Relaxed structures: Mg2HfTiN4

In Mg2HfTiN4, a fraction x of the N atoms was replaced by P. Every composition used one cell of 16 atoms with 8 of these sites, and the atoms and the lattice relaxed.

Mg2HfTiN4 (P2/m), relaxed in r2SCAN (VASP):
{"group": "P2/m", "cell": {"a": 5.351, "b": 3.099, "c": 5.357, "beta": 109.47}, "sites": [["Hf", "1e", 0.5, 0.5, 0], ["Mg", "1a", 0, 0, 0], ["Mg", "1f", 0, 0.5, 0.5], ["N", "2m", 0.2643, 0, 0.7475], ["N", "2n", 0.2679, 0.5, 0.2631], ["Ti", "1g", 0.5, 0, 0.5]]}

Mg2HfTiN4 (P2/m), relaxed in PBEsol (VASP):
{"group": "P2/m", "cell": {"a": 5.339, "b": 3.089, "c": 5.34, "beta": 109.46}, "sites": [["Hf", "1e", 0.5, 0.5, 0], ["Mg", "1a", 0, 0, 0], ["Mg", "1f", 0, 0.5, 0.5], ["N", "2m", 0.2647, 0, 0.747], ["N", "2n", 0.2689, 0.5, 0.2639], ["Ti", "1g", 0.5, 0, 0.5]]}

Mg4Hf2Ti2P3N5 (P1), relaxed in PBEsol (VASP):
16
Lattice="-4.1034 -0.247 -6.2197 -1.6122 -3.2689 5.7402 -5.6007 3.2932 -0.2883" pbc="T T T"
P -5.708 -0.077 -4.953
N -8.414 1.515 -4.393
Ti -7.415 -0.006 -3.164
N -6.632 -1.624 -2.332
N -6.61 1.369 -2.151
P -9.549 -0.189 -1.957
P -3.744 -0.171 -1.643
Mg -0.708 -0.015 -0.942
Mg -6.086 -0.382 -0.652
Mg -2.907 -1.834 0.115
Mg -3.334 1.531 0.089
N -7.211 0.015 1.253
N -4.458 -1.952 1.493
Ti -9.262 -0.163 2.033
Hf -6.248 -1.641 2.401
Hf -6.349 1.594 2.441

Mg2HfTiP2N2 (P-1), relaxed in r2SCAN (VASP):
{"group": "P-1", "cell": {"a": 3.423, "b": 5.896, "c": 6.128, "alpha": 73.44, "beta": 89.99, "gamma": 89.99}, "sites": [["Hf", "1f", 0.5, 0, 0.5], ["Mg", "1a", 0, 0, 0], ["Mg", "1e", 0.5, 0.5, 0], ["N", "2i", 0.4999, 0.7216, 0.3225], ["P", "2i", 0, 0.2547, 0.2375], ["Ti", "1g", 0, 0.5, 0.5]]}

Mg2HfTiP2N2 (P-1), relaxed in PBEsol (VASP):
{"group": "P-1", "cell": {"a": 3.392, "b": 5.865, "c": 6.124, "alpha": 73.66, "beta": 89.99, "gamma": 89.99}, "sites": [["Hf", "1f", 0.5, 0, 0.5], ["Mg", "1a", 0, 0, 0], ["Mg", "1e", 0.5, 0.5, 0], ["N", "2i", 0.4999, 0.7195, 0.324], ["P", "2i", 0.0001, 0.2554, 0.2385], ["Ti", "1g", 0, 0.5, 0.5]]}

Mg2HfTiP3N (C2/m), unstable to distortion according to a learned potential, relaxed in PBEsol (VASP):
{"group": "C2/m", "cell": {"a": 12.068, "b": 6.995, "c": 7.396, "beta": 123.42}, "sites": [["Hf", "2c", 0, 0, 0.5], ["Hf", "2d", 0, 0.5, 0.5], ["Mg", "2a", 0, 0, 0], ["Mg", "2b", 0, 0.5, 0], ["Mg", "4e", 0.25, 0.25, 0], ["N", "4i", 0.2176, 0.5, 0.6368], ["P", "4i", 0.2494, 0.5, 0.2533], ["P", "8j", 0.0016, 0.2469, 0.2483], ["Ti", "4f", 0.25, 0.25, 0.5]]}

Mg2HfTiP4 (P-1), relaxed in r2SCAN (VASP):
{"group": "P-1", "cell": {"a": 3.662, "b": 6.337, "c": 6.53, "alpha": 71.1, "beta": 89.99, "gamma": 89.98}, "sites": [["Hf", "1f", 0.5, 0, 0.5], ["Mg", "1a", 0, 0, 0], ["Mg", "1e", 0.5, 0.5, 0], ["P", "2i", 0, 0.7462, 0.74], ["P", "2i", 0.5, 0.262, 0.7351], ["Ti", "1g", 0, 0.5, 0.5]]}

Mg2HfTiP4 (P-1), relaxed in PBEsol (VASP):
{"group": "P-1", "cell": {"a": 3.62, "b": 6.265, "c": 6.52, "alpha": 71.3, "beta": 89.97, "gamma": 89.97}, "sites": [["Hf", "1f", 0.5, 0, 0.5], ["Mg", "1a", 0, 0, 0], ["Mg", "1e", 0.5, 0.5, 0], ["P", "2i", 0, 0.7451, 0.7401], ["P", "2i", 0.5, 0.2632, 0.7347], ["Ti", "1g", 0, 0.5, 0.5]]}
